Tetragonal Hf4Mn4P7 from first principles

The starting structure is that of Co4Ti4Si7 (I4/mmm), with Co replaced by Mn, Ti replaced by Hf, and Si replaced by P.

VASP relaxed the atoms and the lattice in PBE, with PBE PAW potentials (P, Mn_pv, Hf_pv), a 520 eV cutoff, Gaussian smearing of 0.1 eV and 6×6×6 k-points along the computed cell's own vectors. The spins are collinear and spin–orbit coupling is left out, so no moment has an orbital part. An atom's moment is the part within a sphere round it, so the atoms' moments needn't add up to the cell's. In a test, such moments on V to Ni lay typically 0.2 to 0.4 μB from measured ordered moments. In a test, a search of spin orders like the one below ended with antiparallel spins for three in four known antiferromagnets, and with parallel ones for seven in eight ferromagnets.

Computing times, on virtual CPUs of a shared server
Method | k-points | Work | Runs | Total CPU time
PBE (VASP) | 6×6×6 | 1 cell of 30 atoms, relaxed | 5 | 16 h
A total includes any relaxation, mostly from another method's geometry, and further runs for band edges, spin states, other properties or references, whose cells and meshes can differ.

The PBE formation energy is against the pure elements, each relaxed by the same method, and has no fitted corrections. In a test on known compounds, such values lay typically 0.05 eV per atom from measured enthalpies, and over 0.18 in one case of ten. It doesn't show whether the crystal is stable against other compounds.

Property | Method and value
Net spin moment of the 30-atom cell | PBE gives 8.13 μB
Formation energy | PBE gives −0.826 eV/atom
Volume | PBE gives 13.62 Å³ per atom

In PBE the state given has parallel spins, and no gap or one of under 0.1 eV. Its spins started with sizes of 4 μB on Mn. The crystal was first relaxed from a start with parallel spins, and two other patterns of signs were then tried at that geometry. The first state is the one given. The nearest other had antiparallel spins that don't cancel, with a net moment of 3.81 μB for this cell, and lay 4 meV per atom of Mn above it. So small a difference leaves the true order open. The relaxation kept the symmetry of the atoms and their starting spins. Any distortions of under 0.02 Å were then averaged out.

The crystal is tetragonal, I4/mmm (No. 139), with a = 12.676 Å, c = 5.085 Å. These and the sites are of the conventional cell, and the computed one has 30 atoms.

Element | Site | Position | Spin moment in PBE (μB)
P | 8h | 0.2929, 0.2929, 0 | −0.01
P | 8i | 0, 0.2846, 0 | −0.03
P | 8j | 0.0898, 1/2, 0 | −0.05
P | 4e | 0, 0, 0.2496 | 0.00
Mn | 16k | 0.1446, 0.3554, 1/4 | 1.07
Hf | 8h | 0.1409, 0.1409, 0 | −0.02
Hf | 8j | 0, 0.1931, 1/2 | 0.01